Sr4V6WO16 (I-43m)

The starting structure is that of Sr4Al6WO16 (I-43m), with Al replaced by V.

Method
VASP relaxed the atoms and the lattice in PBE+U, with PBE PAW potentials (O, V_pv, Sr_sv, W_sv), a 520 eV cutoff, Gaussian smearing of 0.05 eV, U = 3.25 eV on V d, U = 6.2 eV on W d and 3×3×3 k-points along the computed cell's own vectors. r2SCAN was run once at that geometry, with no U, from the same starting spins. The spins are collinear and spin–orbit coupling is left out, so no moment has an orbital part. An atom's moment is the part within a sphere round it, so the atoms' moments needn't add up to the cell's. In a test, such moments on V to Ni lay typically 0.2 to 0.4 μB from measured ordered moments. In a test, a search of spin orders like the one below ended with antiparallel spins for three in four known antiferromagnets, and with parallel ones for seven in eight ferromagnets.

Computing times, on virtual CPUs of a shared Intel Xeon server
Method | k-points | Work | Runs | Total CPU time
PBE+U (VASP) | 3×3×3 | 1 cell of 27 atoms, relaxed | 6 | 2.6 h
r2SCAN (VASP) | 3×3×3 | 1 cell of 27 atoms, fixed geometry | 1 | 40 min
A total includes any relaxation, mostly from another method's geometry, and further runs for band edges, spin states, other properties or references, whose cells and meshes can differ.

The PBE+U formation energy is against the pure elements, each relaxed by the same method but with no U on V or W. It includes the fitted corrections of Wang et al. (2021) that the Materials Project uses: −0.687 eV for each O, −1.700 eV for each V and −4.438 eV for each W. In a test on known compounds, such values lay typically 0.05 eV per atom from measured enthalpies, and over 0.18 in one case of ten. It doesn't show whether the crystal is stable against other compounds.

Structure
The crystal is cubic, I-43m (No. 217), with a = 10.184 Å. These and the sites are of the conventional cell, and the computed one has 27 atoms.

Element | Site | Position | Spin moment in PBE+U (μB) | Spin moment in r2SCAN (μB)
O | 24g | 0.0389, 0.3376, 0.3376 | −0.01 | −0.01
O | 8c | 0.1025, 0.1025, 0.8975 | 0.00 | 0.00
V | 12d | 0, 1/4, 1/2 | 1.90 | 1.85
Sr | 8c | 0.2635, 0.2635, 0.2635 | 0.00 | 0.01
W | 2a | 0, 0, 0 | 0.00 | 0.00

Results
Net spin moment of the 27-atom cell: PBE+U gives 12.00 μB, r2SCAN gives 12.00 μB
Formation energy: PBE+U gives −2.628 eV/atom
Volume: PBE+U gives 19.56 Å³ per atom

In PBE+U the state given has parallel spins, and a gap at the computed k-points. Its spins started with sizes of 3 μB on V and 0.6 μB on W. The crystal was first relaxed from a start with parallel spins, and two other patterns of signs were then tried at that geometry. The first state is the one given. The nearest other had antiparallel spins that don't cancel, with a net moment of 8.00 μB for this cell, and lay 8 meV per atom of V above it. So small a difference leaves the true order open. The relaxation kept the symmetry of the atoms and their starting spins. Any distortions of under 0.02 Å were then averaged out.